Relaxed structures: LiNbS2

Films of LiNbS2 with (11-20) faces were cut to different thicknesses. Each has the bulk's composition, and bare surfaces. The in-plane lattice was held at the bulk's, and all atoms relaxed.

The (11-20) surface of LiNbS2 (P63/mmc), 5.1 Å film, relaxed in PBE (GPAW):
24
Lattice="12.9411 0 0 0 5.8377 0 0 0 16.371" pbc="T T F"
S 7.963 1.018 6.33
S 11.449 1.018 6.33
S 1.492 4.82 6.33
S 4.978 4.82 6.33
Li 0 2.919 6.726
Li 6.471 2.919 6.726
Nb 9.706 2.501 6.791
Nb 3.235 3.337 6.791
Li 0 0 8.185
Li 6.471 0 8.185
Nb 9.706 0.293 8.185
S 1.689 1.831 8.185
S 4.781 1.831 8.185
S 8.16 4.006 8.185
S 11.252 4.006 8.185
Nb 3.235 5.545 8.185
Nb 9.706 2.501 9.58
Li 0 2.919 9.645
Li 6.471 2.919 9.645
Nb 3.235 3.337 9.58
S 7.963 1.018 10.041
S 11.449 1.018 10.041
S 1.492 4.82 10.041
S 4.978 4.82 10.041

The (11-20) surface of LiNbS2 (P63/mmc), 6.7 Å film, relaxed in PBE (GPAW):
32
Lattice="12.9411 0 0 0 5.8377 0 0 0 18.0565" pbc="T T F"
S 8.07 1.11 6.375
S 11.342 1.11 6.375
S 1.599 4.728 6.375
S 4.871 4.728 6.375
Li 0 2.919 6.804
Li 6.471 2.919 6.804
Nb 9.706 2.77 6.858
Nb 3.235 3.067 6.858
Li 0 0 7.899
Li 6.471 0 7.899
Nb 9.706 0.07 8.113
Nb 3.235 5.768 8.113
S 1.633 1.829 8.255
S 4.838 1.829 8.255
S 8.103 4.009 8.255
S 11.308 4.009 8.255
S 8.103 1.09 9.801
S 11.308 1.09 9.801
S 1.633 4.748 9.801
S 4.838 4.748 9.801
Nb 3.235 2.849 9.944
Nb 9.706 2.989 9.944
Li 0 2.919 10.158
Li 6.471 2.919 10.158
Nb 3.235 0.149 11.199
Nb 9.706 5.689 11.199
Li 0 0 11.253
Li 6.471 0 11.253
S 1.599 1.809 11.682
S 4.871 1.809 11.682
S 8.07 4.029 11.682
S 11.342 4.029 11.682

The (11-20) surface of LiNbS2 (P63/mmc), 8.4 Å film, relaxed in PBE (GPAW):
40
Lattice="12.9411 0 0 0 5.8377 0 0 0 19.742" pbc="T T F"
S 8.079 1.092 6.373
S 11.332 1.092 6.373
S 1.609 4.746 6.373
S 4.862 4.746 6.373
Li 0 2.919 6.744
Li 6.471 2.919 6.744
Nb 9.706 2.78 6.781
Nb 3.235 3.058 6.781
Li 0 0 7.99
Li 6.471 0 7.99
Nb 9.706 0.056 8.105
Nb 3.235 5.782 8.105
S 1.635 1.845 8.214
S 4.835 1.845 8.214
S 8.106 3.993 8.214
S 11.306 3.993 8.214
S 8.173 1.008 9.871
S 11.238 1.008 9.871
Nb 3.235 2.834 9.871
Li 0 2.919 9.871
Li 6.471 2.919 9.871
Nb 9.706 3.003 9.871
S 1.703 4.83 9.871
S 4.768 4.83 9.871
S 1.635 1.845 11.528
S 4.835 1.845 11.528
S 8.106 3.993 11.528
S 11.306 3.993 11.528
Nb 9.706 0.056 11.637
Nb 3.235 5.782 11.637
Li 0 0 11.752
Li 6.471 0 11.752
Nb 9.706 2.78 12.961
Li 0 2.919 12.998
Li 6.471 2.919 12.998
Nb 3.235 3.058 12.961
S 8.079 1.092 13.369
S 11.332 1.092 13.369
S 1.609 4.746 13.369
S 4.862 4.746 13.369
